Relaxed structures: SnTe

In SnTe, every Te atom was replaced by S or Se. Each began in the structure of SnTe, and the atoms and the lattice relaxed within its symmetry.

SnTe (R3m), relaxed in WC (ABINIT):
{"group": "R3m", "cell": {"a": 4.453, "c": 10.91}, "sites": [["Sn", "3a", 0, 0, 0.9837], ["Te", "3a", 0, 0, 0.4797]]}

SnTe (R3m), relaxed in MS0 (VASP):
{"group": "R3m", "cell": {"a": 4.452, "c": 11.016}, "sites": [["Sn", "3a", 0, 0, 0.0125], ["Te", "3a", 0, 0, 0.5241]]}

SnTe (R3m), relaxed in HSE06 (our DFT code):
{"group": "R3m", "cell": {"a": 4.482, "c": 11.323}, "sites": [["Sn", "3a", 0, 0, 0.9931], ["Te", "3a", 0, 0, 0.4703]]}

SnTe (R3m), relaxed in r2SCANh (VASP):
{"group": "R3m", "cell": {"a": 4.475, "c": 11.452}, "sites": [["Sn", "3a", 0, 0, 0.0051], ["Te", "3a", 0, 0, 0.5315]]}

SnTe (R3m), relaxed in LDA (CP2K):
{"group": "R3m", "cell": {"a": 4.414, "c": 10.938}, "sites": [["Sn", "3a", 0, 0, 0.9892], ["Te", "3a", 0, 0, 0.4742]]}

SnS (Fm-3m), unstable to distortion according to a learned potential, relaxed in MS0 (VASP) (doubtful: the cell's symmetry or starting geometry may have kept it from a lower structure):
{"group": "Fm-3m", "cell": {"a": 5.809}, "sites": [["S", "4a", 0, 0, 0], ["Sn", "4b", 0, 0, 0.5]]}

SnS (Fm-3m), unstable to distortion according to a learned potential, relaxed in r2SCANh (VASP) (doubtful: the cell's symmetry or starting geometry may have kept it from a lower structure):
{"group": "Fm-3m", "cell": {"a": 5.795}, "sites": [["S", "4b", 0, 0, 0.5], ["Sn", "4a", 0, 0, 0]]}
